Relaxed structures: MnSn2SbO8

In MnSn2SbO8, one Sn atom in 4 was replaced by Al, Ga or Bi. All runs used one cell of 24 atoms, in which the atoms and the lattice relaxed.

MnSn2SbO8 (Cmmm), spin-polarized, relaxed in HSE06:
{"group": "Cmmm", "cell": {"a": 6.503, "b": 6.618, "c": 6.357}, "sites": [["Mn", "2a", 0, 0, 0], ["O", "4g", 0.2047, 0.5, 0], ["O", "4h", 0.1977, 0.5, 0.5], ["O", "8n", 0, 0.1913, 0.2607], ["Sb", "2d", 0, 0, 0.5], ["Sn", "4l", 0, 0.5, 0.2462]]}

Al substituting for Sn in MnSn2SbO8 (Cmmm), 1 in 4, spin-polarized, relaxed in r2SCAN:
24
Lattice="6.4491 0 0 0 -6.6134 0 -3.2245 3.3067 -6.187" pbc="T T T"
Mn 3.225 -3.307 -6.159
Mn 0 0 -6.156
O -1.299 -3.307 -6.063
O 1.299 -3.307 -6.063
Al 0 -3.307 -4.684
O 0 -1.258 -4.693
Sn 3.225 0 -4.663
O 0 1.258 -4.693
O 3.225 -2.017 -4.58
O 3.225 2.017 -4.58
O -1.246 -3.307 -3.223
O 1.246 -3.307 -3.223
Sb 3.225 -3.307 -3.111
Sb 0 0 -3.128
O 1.961 0 -3.049
O 4.488 0 -3.049
O 0 -5.346 -1.616
Sn 0 -3.307 -1.607
O 0 -1.268 -1.616
O 3.225 -4.525 -1.508
O 3.225 -2.088 -1.508
Sn 3.225 0 -1.41
O 1.327 -3.307 -0.025
O 5.122 -3.307 -0.025

Al substituting for Sn in MnSn2SbO8 (Cmmm), 1 in 4, spin-polarized, relaxed in PBEsol (doubtful):
24
Lattice="6.4908 0 0 0 -6.5865 0 -3.2454 3.2932 -6.1393" pbc="T T T"
Mn 3.245 -3.293 -6.126
Mn 0 0 -6.114
O -1.319 -3.293 -6.011
O 1.319 -3.293 -6.011
O 3.245 -2.059 -4.663
O 0 -1.266 -4.668
Sn 3.245 0 -4.653
O 0 1.266 -4.668
O 3.245 2.059 -4.663
Al 0 -3.293 -4.648
O -1.238 -3.293 -3.185
O 1.238 -3.293 -3.185
Sb 3.245 -3.293 -3.09
Sb 0 0 -3.109
O 1.989 0 -3.039
O 4.502 0 -3.039
Sn 0 -3.293 -1.565
O 0 -5.37 -1.482
O 3.245 -4.51 -1.485
O 3.245 -2.077 -1.485
O 0 -1.216 -1.482
Sn 3.245 0 -1.39
O 1.349 -3.293 -0.025
O 5.142 -3.293 -0.025

Al substituting for Sn in MnSn2SbO8 (Cmmm), 1 in 4, spin-polarized, relaxed in HSE06:
24
Lattice="6.4371 0 0 0 -6.6128 0 -3.2185 3.3064 -6.1647" pbc="T T T"
Mn 3.219 -3.306 -6.135
Mn 0 0 -6.135
O -1.298 -3.306 -6.044
O 1.298 -3.306 -6.044
Al 0 -3.306 -4.671
O 0 -1.245 -4.684
O 0 1.245 -4.684
O 3.219 -2.013 -4.551
Sn 3.219 0 -4.644
O 3.219 2.013 -4.551
O -1.245 -3.306 -3.211
O 1.245 -3.306 -3.211
Sb 3.219 -3.306 -3.098
Sb 0 0 -3.115
O 1.956 0 -3.035
O 4.481 0 -3.035
O 0 -5.341 -1.621
Sn 0 -3.306 -1.604
O 0 -1.271 -1.621
O 3.219 -4.52 -1.497
O 3.219 -2.093 -1.497
Sn 3.219 0 -1.404
O 1.325 -3.306 -0.024
O 5.112 -3.306 -0.024

Ga substituting for Sn in MnSn2SbO8 (Cmmm), 1 in 4, spin-polarized, relaxed in r2SCAN:
24
Lattice="6.4798 0 0 0 -6.6325 0 -3.2399 3.3162 -6.2139" pbc="T T T"
Mn 3.24 -3.316 -6.196
Mn 0 0 -6.185
O -1.327 -3.316 -6.141
O 1.327 -3.316 -6.141
Ga 0 -3.316 -4.708
O 0 -1.238 -4.716
Sn 3.24 0 -4.682
O 0 1.238 -4.716
O 3.24 -2.029 -4.595
O 3.24 2.029 -4.595
O -1.269 -3.316 -3.188
O 1.269 -3.316 -3.188
Sb 3.24 -3.316 -3.115
Sb 0 0 -3.135
O 1.968 0 -3.07
O 4.511 0 -3.07
O 0 -5.362 -1.627
Sn 0 -3.316 -1.595
O 0 -1.271 -1.627
O 3.24 -4.54 -1.509
O 3.24 -2.093 -1.509
Sn 3.24 0 -1.437
O 1.331 -3.316 -0.018
O 5.149 -3.316 -0.018

Ga substituting for Sn in MnSn2SbO8 (Cmmm), 1 in 4, spin-polarized, relaxed in PBEsol (doubtful):
24
Lattice="6.5237 0 0 0 -6.6103 0 -3.2618 3.3052 -6.1652" pbc="T T T"
Mn 3.262 -3.305 -6.158
O -1.348 -3.305 -6.09
O 1.348 -3.305 -6.09
Mn 0 0 -6.14
Ga 0 -3.305 -4.673
O 3.262 -2.072 -4.679
O 0 -1.244 -4.693
Sn 3.262 0 -4.671
O 0 1.244 -4.693
O 3.262 2.072 -4.679
O -1.262 -3.305 -3.15
O 1.262 -3.305 -3.15
Sb 3.262 -3.305 -3.094
Sb 0 0 -3.113
O 1.998 0 -3.059
O 4.526 0 -3.059
Sn 0 -3.305 -1.552
O 0 -5.39 -1.489
O 3.262 -4.527 -1.489
O 3.262 -2.084 -1.489
O 0 -1.22 -1.489
Sn 3.262 0 -1.417
O 1.354 -3.305 -0.017
O 5.17 -3.305 -0.017

Ga substituting for Sn in MnSn2SbO8 (Cmmm), 1 in 4, spin-polarized, relaxed in HSE06:
24
Lattice="6.4671 0 0 0 -6.6324 0 -3.2335 3.3162 -6.1934" pbc="T T T"
Mn 3.234 -3.316 -6.175
Mn 0 0 -6.165
O -1.325 -3.316 -6.125
O 1.325 -3.316 -6.125
Ga 0 -3.316 -4.695
O 0 -1.225 -4.707
Sn 3.234 0 -4.663
O 0 1.225 -4.707
O 3.234 -2.025 -4.567
O 3.234 2.025 -4.567
O -1.268 -3.316 -3.176
O 1.268 -3.316 -3.176
Sb 3.234 -3.316 -3.103
Sb 0 0 -3.124
O 1.964 0 -3.057
O 4.503 0 -3.057
O 0 -5.358 -1.635
Sn 0 -3.316 -1.591
O 0 -1.275 -1.635
O 3.234 -4.534 -1.499
O 3.234 -2.098 -1.499
Sn 3.234 0 -1.433
O 1.329 -3.316 -0.017
O 5.138 -3.316 -0.017

Bi substituting for Sn in MnSn2SbO8 (Cmmm), 1 in 4, spin-polarized, relaxed in r2SCAN:
24
Lattice="6.6119 0 0 0 -6.7698 0 -3.306 3.3849 -6.3932" pbc="T T T"
O -1.968 0 -6.364
Mn 0 0 -6.374
O 1.968 0 -6.364
Bi 0 -3.385 -4.858
O 0 -1.159 -4.858
O 0 1.159 -4.858
Sn 3.306 0 -4.804
O 3.306 -2.097 -4.681
O 3.306 2.097 -4.681
Sb 0 0 -3.203
O 1.999 0 -3.204
O 4.613 0 -3.204
Sb 3.306 -3.385 -3.139
O -1.369 -3.385 -3.033
O 1.369 -3.385 -3.033
O 0 -5.468 -1.727
O 0 -1.302 -1.727
Sn 3.306 0 -1.599
O 3.306 -4.65 -1.529
Sn 0 -3.385 -1.533
O 3.306 -2.119 -1.529
O 1.869 0 -0.167
O 4.743 0 -0.167
Mn 0 0 -0.079

Bi substituting for Sn in MnSn2SbO8 (Cmmm), 1 in 4, spin-polarized, relaxed in PBEsol:
24
Lattice="6.6326 0 0 0 -6.7765 0 -3.3163 3.3883 -6.3837" pbc="T T T"
O -1.967 0 -6.355
Mn 0 0 -6.363
O 1.967 0 -6.355
Bi 0 -3.388 -4.853
O 0 -1.16 -4.857
O 0 1.16 -4.857
Sn 3.316 0 -4.808
O 3.316 -2.116 -4.715
O 3.316 2.116 -4.715
Sb 0 0 -3.201
O 2.012 0 -3.2
O 4.62 0 -3.2
Sb 3.316 -3.388 -3.138
O -1.363 -3.388 -3.036
O 1.363 -3.388 -3.036
O 0 -5.491 -1.686
O 0 -1.286 -1.686
Sn 3.316 0 -1.589
O 3.316 -4.651 -1.516
Sn 0 -3.388 -1.519
O 3.316 -2.126 -1.516
O 1.859 0 -0.162
O 4.774 0 -0.162
Mn 0 0 -0.078

Bi substituting for Sn in MnSn2SbO8 (Cmmm), 1 in 4, spin-polarized, relaxed in HSE06:
24
Lattice="6.5889 0 0 0 -6.7685 0 -3.2944 3.3842 -6.3764" pbc="T T T"
Mn 0 0 -6.352
O -1.958 0 -6.346
O 1.958 0 -6.346
O 0 -1.15 -4.853
O 0 1.15 -4.853
Bi 0 -3.384 -4.848
Sn 3.294 0 -4.788
O 3.294 -2.093 -4.657
O 3.294 2.093 -4.657
Sb 0 0 -3.196
O 1.991 0 -3.196
O 4.598 0 -3.196
Sb 3.294 -3.384 -3.124
O -1.369 -3.384 -3.017
O 1.369 -3.384 -3.017
O 0 -5.465 -1.735
O 0 -1.304 -1.735
Sn 3.294 0 -1.594
O 3.294 -4.647 -1.52
Sn 0 -3.384 -1.534
O 3.294 -2.122 -1.52
O 1.861 0 -0.174
O 4.727 0 -0.174
Mn 0 0 -0.084
